Relaxed structures: In6N2P3As

In In6N2P3As, one N atom in 8 (site 2 of 2) was replaced by C, O or S. All runs used one cell of 48 atoms, in which the atoms and the lattice relaxed.

In6N2P3As (P3m1), relaxed in vdW-DF3-opt1 (Quantum ESPRESSO):
{"group": "P3m1", "cell": {"a": 3.978, "c": 19.787}, "sites": [["As", "1c", "2/3", "1/3", 0.7961], ["In", "1b", "1/3", "2/3", 0.1695], ["In", "1b", "1/3", "2/3", 0.4845], ["In", "1b", "1/3", "2/3", 0.8538], ["In", "1c", "2/3", "1/3", 0.3477], ["In", "1c", "2/3", "1/3", 0.6635], ["In", "1c", "2/3", "1/3", 0.991], ["N", "1b", "1/3", "2/3", 0.9632], ["N", "1c", "2/3", "1/3", 0.4579], ["P", "1b", "1/3", "2/3", 0.2979], ["P", "1b", "1/3", "2/3", 0.6147], ["P", "1c", "2/3", "1/3", 0.1202]]}

C substituting for N (site 2 of 2) in In6N2P3As (P3m1), 1 in 8, spin-polarized, relaxed in r2SCAN (our DFT code):
{"group": "P3m1", "cell": {"a": 7.933, "c": 19.884}, "sites": [["As", "1c", "2/3", "1/3", 0.2037], ["As", "3d", 0.1671, 0.3343, 0.2062], ["C", "1a", 0, 0, 0.0369], ["In", "1a", 0, 0, 0.1457], ["In", "1a", 0, 0, 0.5152], ["In", "1a", 0, 0, 0.8314], ["In", "1c", "2/3", "1/3", 0.009], ["In", "1c", "2/3", "1/3", 0.3363], ["In", "1c", "2/3", "1/3", 0.6517], ["In", "3d", 0.0017, 0.5008, 0.1443], ["In", "3d", 0.1632, 0.3264, 0.0085], ["In", "3d", 0.1661, 0.3322, 0.6518], ["In", "3d", 0.1675, 0.335, 0.338], ["In", "3d", 0.5001, 0.0001, 0.8293], ["In", "3d", 0.5002, 0.0004, 0.5158], ["N", "1c", "2/3", "1/3", 0.5425], ["N", "3d", 0.1665, 0.3331, 0.5425], ["N", "3d", 0.5, 0, 0.0365], ["P", "1a", 0, 0, 0.3859], ["P", "1a", 0, 0, 0.7026], ["P", "1c", "2/3", "1/3", 0.8794], ["P", "3d", 0.168, 0.336, 0.8788], ["P", "3d", 0.5, 0.0001, 0.7013], ["P", "3d", 0.5007, 0.0014, 0.3867]]}

C substituting for N (site 2 of 2) in In6N2P3As (P3m1), 1 in 8, spin-polarized, relaxed in PBEsol (our DFT code):
{"group": "P3m1", "cell": {"a": 7.891, "c": 19.825}, "sites": [["As", "1c", "2/3", "1/3", 0.2038], ["As", "3d", 0.167, 0.3339, 0.2064], ["C", "1a", 0, 0, 0.0367], ["In", "1a", 0, 0, 0.1455], ["In", "1a", 0, 0, 0.5152], ["In", "1a", 0, 0, 0.8315], ["In", "1c", "2/3", "1/3", 0.0091], ["In", "1c", "2/3", "1/3", 0.3362], ["In", "1c", "2/3", "1/3", 0.6516], ["In", "3d", 0.002, 0.501, 0.1441], ["In", "3d", 0.1632, 0.3263, 0.0087], ["In", "3d", 0.166, 0.332, 0.6517], ["In", "3d", 0.1676, 0.3352, 0.3379], ["In", "3d", 0.5001, 0.0001, 0.8291], ["In", "3d", 0.5002, 0.0004, 0.516], ["N", "1c", "2/3", "1/3", 0.5424], ["N", "3d", 0.0003, 0.5002, 0.0361], ["N", "3d", 0.1665, 0.333, 0.5424], ["P", "1a", 0, 0, 0.386], ["P", "1a", 0, 0, 0.703], ["P", "1c", "2/3", "1/3", 0.8795], ["P", "3d", 0.1681, 0.3362, 0.8791], ["P", "3d", 0.5, 0, 0.7014], ["P", "3d", 0.5008, 0.0016, 0.387]]}

C substituting for N (site 2 of 2) in In6N2P3As (P3m1), 1 in 8, spin-polarized, relaxed in r2SCAN+rVV10 (our DFT code):
{"group": "P3m1", "cell": {"a": 7.897, "c": 19.836}, "sites": [["As", "1c", "2/3", "1/3", 0.2038], ["As", "3d", 0.1671, 0.3341, 0.2064], ["C", "1a", 0, 0, 0.0367], ["In", "1a", 0, 0, 0.1456], ["In", "1a", 0, 0, 0.5152], ["In", "1a", 0, 0, 0.8315], ["In", "1c", "2/3", "1/3", 0.0091], ["In", "1c", "2/3", "1/3", 0.3361], ["In", "1c", "2/3", "1/3", 0.6515], ["In", "3d", 0.0019, 0.501, 0.1442], ["In", "3d", 0.1634, 0.3268, 0.0086], ["In", "3d", 0.166, 0.332, 0.6517], ["In", "3d", 0.1676, 0.3351, 0.3379], ["In", "3d", 0.5001, 0.0002, 0.8292], ["In", "3d", 0.5002, 0.0004, 0.5159], ["N", "1c", "2/3", "1/3", 0.5423], ["N", "3d", 0.0002, 0.5001, 0.0364], ["N", "3d", 0.1665, 0.333, 0.5423], ["P", "1a", 0, 0, 0.3861], ["P", "1a", 0, 0, 0.7029], ["P", "1c", "2/3", "1/3", 0.8797], ["P", "3d", 0.1681, 0.3362, 0.8791], ["P", "3d", 0.5, 0.0001, 0.7014], ["P", "3d", 0.5008, 0.0016, 0.3869]]}

C substituting for N (site 2 of 2) in In6N2P3As (P3m1), 1 in 8, spin-polarized, relaxed in HSE06 (our DFT code):
{"group": "P3m1", "cell": {"a": 7.921, "c": 19.853}, "sites": [["As", "1c", "2/3", "1/3", 0.204], ["As", "3d", 0.1672, 0.3343, 0.2062], ["C", "1a", 0, 0, 0.0367], ["In", "1a", 0, 0, 0.1454], ["In", "1a", 0, 0, 0.5156], ["In", "1a", 0, 0, 0.8313], ["In", "1c", "2/3", "1/3", 0.0084], ["In", "1c", "2/3", "1/3", 0.337], ["In", "1c", "2/3", "1/3", 0.6519], ["In", "3d", 0.0015, 0.5007, 0.1438], ["In", "3d", 0.1629, 0.3258, 0.008], ["In", "3d", 0.1661, 0.3323, 0.652], ["In", "3d", 0.1675, 0.3349, 0.3384], ["In", "3d", 0.5, 0.0001, 0.8293], ["In", "3d", 0.5002, 0.0004, 0.5163], ["N", "1c", "2/3", "1/3", 0.5427], ["N", "3d", 0.1665, 0.3331, 0.5428], ["N", "3d", 0.5002, 0.0004, 0.0364], ["P", "1a", 0, 0, 0.3861], ["P", "1a", 0, 0, 0.7025], ["P", "1c", "2/3", "1/3", 0.8791], ["P", "3d", 0.1679, 0.3359, 0.8785], ["P", "3d", 0.5, 0.0001, 0.7011], ["P", "3d", 0.5006, 0.0012, 0.3869]]}

O substituting for N (site 2 of 2) in In6N2P3As (P3m1), 1 in 8, relaxed in HSE06 (our DFT code):
48
Lattice="-4.0737 -6.9565 -0.0247 -3.9876 6.9068 0 -0.0606 -0.035 -19.5864" pbc="T T T"
P -4.092 -4.66 -17.205
P -6.087 -1.207 -17.231
P -2.057 -1.185 -17.247
P -4.053 2.272 -17.247
In -4.069 -2.328 -16.269
In -6.048 1.101 -16.269
In -2.059 1.119 -16.288
In -4.028 4.586 -16.284
P -4.058 -2.335 -13.734
P -6.049 1.114 -13.734
P -2.021 1.14 -13.745
P -4.02 4.591 -13.738
In -4.09 -4.659 -12.795
In -6.088 -1.207 -12.79
In -2.049 -1.176 -12.774
In -4.041 2.275 -12.774
N -4.1 -4.664 -10.636
N -6.089 -1.208 -10.629
N -2.057 -1.181 -10.614
N -4.05 2.269 -10.614
In -4.092 -2.362 -10.105
In -6.09 1.098 -10.105
In -2.047 1.125 -10.093
In -4.04 4.579 -10.096
P -4.069 -2.369 -7.53
P -6.084 1.121 -7.53
P -2.031 1.134 -7.525
P -4.006 4.599 -7.534
In -4.117 -4.674 -6.558
In -6.073 -1.199 -6.618
In -2.058 -1.193 -6.64
In -4.06 2.275 -6.64
As -2.044 -1.265 -4.008
As -6.054 -1.188 -3.974
As -4.116 2.323 -4.008
As -4.192 -4.718 -3.902
In -2.189 1.043 -2.966
In -4.062 -2.372 -2.911
In -6.083 1.129 -2.911
In -3.981 4.613 -2.878
O -2.51 0.858 -0.869
N -3.981 -2.31 -0.743
N -5.989 1.168 -0.743
N -4.01 4.596 -0.722
In -6.087 -1.207 -0.204
In -2.067 -1.216 -0.221
In -4.084 2.278 -0.221
In -3.536 -4.339 -0.073

S substituting for N (site 2 of 2) in In6N2P3As (P3m1), 1 in 8, spin-polarized, relaxed in r2SCAN (our DFT code):
{"group": "P3m1", "cell": {"a": 8.059, "c": 19.727}, "sites": [["As", "1c", "2/3", "1/3", 0.2012], ["As", "3d", 0.1726, 0.3452, 0.2061], ["In", "1a", 0, 0, 0.1676], ["In", "1a", 0, 0, 0.5149], ["In", "1a", 0, 0, 0.8323], ["In", "1c", "2/3", "1/3", 0.0088], ["In", "1c", "2/3", "1/3", 0.3365], ["In", "1c", "2/3", "1/3", 0.6517], ["In", "3d", 0.1655, 0.3311, 0.6517], ["In", "3d", 0.1682, 0.3363, 0.3398], ["In", "3d", 0.1884, 0.3769, 0.0052], ["In", "3d", 0.5003, 0.0007, 0.147], ["In", "3d", 0.5006, 0.0012, 0.5162], ["In", "3d", 0.5009, 0.0017, 0.828], ["N", "1c", "2/3", "1/3", 0.542], ["N", "3d", 0.008, 0.504, 0.0368], ["N", "3d", 0.1661, 0.3321, 0.5418], ["P", "1a", 0, 0, 0.384], ["P", "1a", 0, 0, 0.7025], ["P", "1c", "2/3", "1/3", 0.8778], ["P", "3d", 0.0002, 0.5001, 0.6994], ["P", "3d", 0.1685, 0.3369, 0.8767], ["P", "3d", 0.5013, 0.0026, 0.3858], ["S", "1a", 0, 0, 0.0375]]}

S substituting for N (site 2 of 2) in In6N2P3As (P3m1), 1 in 8, spin-polarized, relaxed in PBEsol (our DFT code):
{"group": "P3m1", "cell": {"a": 8.011, "c": 19.7}, "sites": [["As", "1c", "2/3", "1/3", 0.2025], ["As", "3d", 0.1734, 0.3467, 0.2065], ["In", "1a", 0, 0, 0.1666], ["In", "1a", 0, 0, 0.5156], ["In", "1a", 0, 0, 0.8321], ["In", "1c", "2/3", "1/3", 0.0084], ["In", "1c", "2/3", "1/3", 0.3375], ["In", "1c", "2/3", "1/3", 0.6517], ["In", "3d", 0.1654, 0.3308, 0.6517], ["In", "3d", 0.1681, 0.3363, 0.3402], ["In", "3d", 0.1884, 0.3768, 0.0047], ["In", "3d", 0.5005, 0.001, 0.5172], ["In", "3d", 0.5009, 0.0017, 0.1457], ["In", "3d", 0.501, 0.002, 0.8276], ["N", "1c", "2/3", "1/3", 0.542], ["N", "3d", 0.0057, 0.5028, 0.0361], ["N", "3d", 0.166, 0.332, 0.5417], ["P", "1a", 0, 0, 0.3845], ["P", "1a", 0, 0, 0.7028], ["P", "1c", "2/3", "1/3", 0.8777], ["P", "3d", 0.0004, 0.5002, 0.6994], ["P", "3d", 0.1685, 0.3371, 0.8765], ["P", "3d", 0.5012, 0.0023, 0.3866], ["S", "1a", 0, 0, 0.0372]]}

S substituting for N (site 2 of 2) in In6N2P3As (P3m1), 1 in 8, spin-polarized, relaxed in r2SCAN+rVV10 (our DFT code):
{"group": "P3m1", "cell": {"a": 8.024, "c": 19.671}, "sites": [["As", "1c", "2/3", "1/3", 0.2017], ["As", "3d", 0.1729, 0.3459, 0.2061], ["In", "1a", 0, 0, 0.1678], ["In", "1a", 0, 0, 0.5148], ["In", "1a", 0, 0, 0.8323], ["In", "1c", "2/3", "1/3", 0.0089], ["In", "1c", "2/3", "1/3", 0.3365], ["In", "1c", "2/3", "1/3", 0.6516], ["In", "3d", 0.1655, 0.3309, 0.6516], ["In", "3d", 0.1682, 0.3365, 0.3396], ["In", "3d", 0.1882, 0.3765, 0.0053], ["In", "3d", 0.5005, 0.0011, 0.5163], ["In", "3d", 0.5006, 0.0012, 0.1468], ["In", "3d", 0.5009, 0.0019, 0.8279], ["N", "1c", "2/3", "1/3", 0.5418], ["N", "3d", 0.0064, 0.5032, 0.0365], ["N", "3d", 0.1661, 0.3321, 0.5416], ["P", "1a", 0, 0, 0.384], ["P", "1a", 0, 0, 0.7027], ["P", "1c", "2/3", "1/3", 0.8781], ["P", "3d", 0.0003, 0.5002, 0.6994], ["P", "3d", 0.1685, 0.337, 0.8769], ["P", "3d", 0.5013, 0.0026, 0.386], ["S", "1a", 0, 0, 0.0376]]}
